Relaxed structures: HfZr3O8

One point defect at a time was put into HfZr3O8: O vacancy (next to 1 Hf and 1 Zr); Zr vacancy (site 1 of 2); Hf-on-Zr antisite (site 2 of 2). The perfect cell has 24 atoms. Its lattice was held, and the atoms relaxed.

A neutral O vacancy (next to 1 Hf and 1 Zr) in HfZr3O8 (P-42m), 24-atom cell, relaxed in PBEsol (Quantum ESPRESSO):
23
Lattice="-5.0625 5.0625 0 -5.0625 -5.0625 0 5.0625 0 5.1695" pbc="T T T"
Zr -5.055 -2.512 0.011
Zr -2.55 -0.008 0.011
O -6.311 -1.208 1.05
O -3.855 1.249 1.05
O -3.712 -3.736 1.051
O -1.327 -1.35 1.051
O -3.815 -1.248 1.544
O -1.269 1.269 1.545
O -3.804 3.804 1.54
Zr -5.136 0.073 2.536
Hf -2.538 -2.525 2.577
Zr 0.008 -0.008 2.599
Hf -2.545 2.545 2.616
O -1.222 -1.273 3.623
O 1.273 1.222 3.623
O -3.799 1.254 3.622
O -1.254 3.799 3.622
O -1.271 -3.791 4.093
O -3.716 -1.347 4.126
O 1.302 -1.302 4.114
O -1.28 1.28 4.176
Zr -2.549 -0.006 5.154
Zr 0.006 2.549 5.154

A neutral Zr vacancy (site 1 of 2) in HfZr3O8 (P-42m), 24-atom cell, spin-polarized, relaxed in PBEsol (Quantum ESPRESSO):
{"group": "F222", "cell": {"a": 10.125, "b": 10.125, "c": 10.339}, "sites": [["Hf", "8f", 0, 0.248, 0.5], ["O", "16k", 0.1088, 0.1068, 0.608], ["O", "16k", 0.11, 0.1072, 0.117], ["O", "16k", 0.1284, 0.1338, 0.8765], ["O", "16k", 0.1359, 0.1404, 0.3684], ["Zr", "4c", 0.25, 0.25, 0.25], ["Zr", "8e", 0.2489, 0, 0.5], ["Zr", "8g", 0, 0, 0.2591]]}

A neutral Hf-on-Zr antisite (site 2 of 2) in HfZr3O8 (P-42m), 24-atom cell, relaxed in PBEsol (Quantum ESPRESSO):
{"group": "I-4m2", "cell": {"a": 7.159, "c": 10.339}, "sites": [["Hf", "2d", 0, 0.5, 0.75], ["Hf", "4e", 0, 0, 0.2506], ["O", "8i", 0, 0.2488, 0.3988], ["O", "8i", 0, 0.2492, 0.1494], ["O", "8i", 0, 0.2501, 0.6499], ["O", "8i", 0, 0.2506, 0.8985], ["Zr", "2c", 0, 0.5, 0.25], ["Zr", "8g", 0.25, 0.25, 0]]}
